Relaxed structures: BaAg2GeS4

In BaAg2GeS4, every Ag atom was replaced by Li or Cu. Each began in the structure of BaAg2GeS4, and the atoms and the lattice relaxed within its symmetry.

BaAg2GeS4 (I222), relaxed in PBEsol (VASP):
{"group": "I222", "cell": {"a": 6.664, "b": 6.897, "c": 7.949}, "sites": [["Ag", "4i", 0, 0, 0.3061], ["Ba", "2b", 0, 0.5, 0.5], ["Ge", "2d", 0, 0.5, 0], ["S", "8k", 0.1916, 0.311, 0.1605]]}

BaAg2GeS4 (I222), relaxed in LDA (GPAW):
{"group": "I222", "cell": {"a": 6.619, "b": 6.796, "c": 7.882}, "sites": [["Ag", "4i", 0, 0, 0.3075], ["Ba", "2b", 0, 0.5, 0.5], ["Ge", "2d", 0, 0.5, 0], ["S", "8k", 0.1923, 0.3089, 0.1614]]}

BaAg2GeS4 (I222), relaxed in r2SCAN (VASP):
{"group": "I222", "cell": {"a": 6.732, "b": 7.044, "c": 8.056}, "sites": [["Ag", "4i", 0, 0, 0.3073], ["Ba", "2b", 0, 0.5, 0.5], ["Ge", "2d", 0, 0.5, 0], ["S", "8k", 0.1899, 0.3153, 0.1578]]}

BaAg2GeS4 (I222), relaxed in HSE06 (VASP):
{"group": "I222", "cell": {"a": 6.745, "b": 7.022, "c": 8.109}, "sites": [["Ag", "4i", 0, 0, 0.2921], ["Ba", "2b", 0, 0.5, 0.5], ["Ge", "2d", 0, 0.5, 0], ["S", "8k", 0.189, 0.3159, 0.1565]]}

BaLi2GeS4 (I-42m), relaxed in PBEsol (VASP) (doubtful):
{"group": "I-42m", "cell": {"a": 6.615, "c": 7.971}, "sites": [["Ba", "2a", 0, 0, 0], ["Ge", "2b", 0, 0, 0.5], ["Li", "4d", 0, 0.5, 0.25], ["S", "8i", 0.1936, 0.1936, 0.3384]]}

BaLi2GeS4 (I-42m), relaxed in HSE06 (VASP):
{"group": "I-42m", "cell": {"a": 6.638, "c": 8.158}, "sites": [["Ba", "2a", 0, 0, 0], ["Ge", "2b", 0, 0, 0.5], ["Li", "4d", 0, 0.5, 0.25], ["S", "8i", 0.1914, 0.1914, 0.3414]]}

BaCu2GeS4 (I222), relaxed in LDA (GPAW):
{"group": "I222", "cell": {"a": 6.115, "b": 7.038, "c": 7.86}, "sites": [["Ba", "2b", 0, 0.5, 0.5], ["Cu", "4i", 0, 0, 0.3319], ["Ge", "2d", 0, 0.5, 0], ["S", "8k", 0.2123, 0.3215, 0.1663]]}

BaCu2GeS4 (I222), relaxed in r2SCAN (VASP):
{"group": "I222", "cell": {"a": 6.202, "b": 7.325, "c": 8.083}, "sites": [["Ba", "2b", 0, 0.5, 0.5], ["Cu", "4i", 0, 0, 0.3366], ["Ge", "2d", 0, 0.5, 0], ["S", "8k", 0.2116, 0.3294, 0.1619]]}

BaCu2GeS4 (I222), relaxed in HSE06 (VASP):
{"group": "I222", "cell": {"a": 6.218, "b": 7.335, "c": 8.105}, "sites": [["Ba", "2b", 0, 0.5, 0.5], ["Cu", "4i", 0, 0, 0.3303], ["Ge", "2d", 0, 0.5, 0], ["S", "8k", 0.2088, 0.3297, 0.1608]]}
